In2Ga5PSb6 (R3m)

In2Ga5PSb6 was derived from In2Ga5PAs6 (R3m; itself made from GaAs by substitution) by replacing As by Sb.

How was it computed?
Structure relaxed by r2SCAN in the program VASP. Relaxed separately: PBEsol (VASP) and the machine-learned potential PET-OMAD-S.

Computing times, on virtual CPUs of a shared Intel Xeon server
Method | k-points | One run
r2SCAN (VASP) | 8×8×8 | 4.6 min on 16 CPUs
PBEsol (VASP) | 8×8×8 | 2.7 min on 12 CPUs
PET-OMAD-S | n/a | under 1 s on 1 CPU
One run is the wall time to compute the 14-atom cell from scratch, at fixed geometry with those k-points, plus any analysis of its bands, orbitals and charges, which differs between methods.

The formation energy's elemental references include orthorhombic P.

Where are the atoms?
The crystal is trigonal (R3m). Its primitive cell in extended XYZ format, in Å:
14
Lattice="-2.1788 3.7738 0 2.1788 3.7738 0 -2.1788 -1.2579 -25.0065" pbc="T T T"
P 0 5.032 -9.739
Ga -2.179 3.774 -0.307
Ga 0 2.516 -3.84
Ga 0 5.032 -7.372
Ga -2.179 3.774 -10.376
Ga 0 2.516 -13.909
Sb -2.179 3.774 -2.961
Sb 0 2.516 -6.49
Sb -2.179 3.774 -13.042
Sb 0 2.516 -16.558
Sb -2.179 1.258 -20.484
Sb -2.179 3.774 -24.431
In -2.179 1.258 -17.676
In -2.179 3.774 -21.61

In has 4 Sb at 2.75 to 2.82 Å.

What does the calculation predict?
Method | Formation energy (eV/atom) | Volume per atom (Å³) | Bulk modulus (GPa)
r2SCAN | −0.205 | 29.37 | n/a
PBEsol | −0.084 | 29.00 | n/a
PET-OMAD-S | −0.091 | 28.92 | 47

It has no band gap in r2SCAN.

What is known of its stability?
At 0 K, PET-OMAD-S finds no imaginary vibration in a supercell of 56 atoms.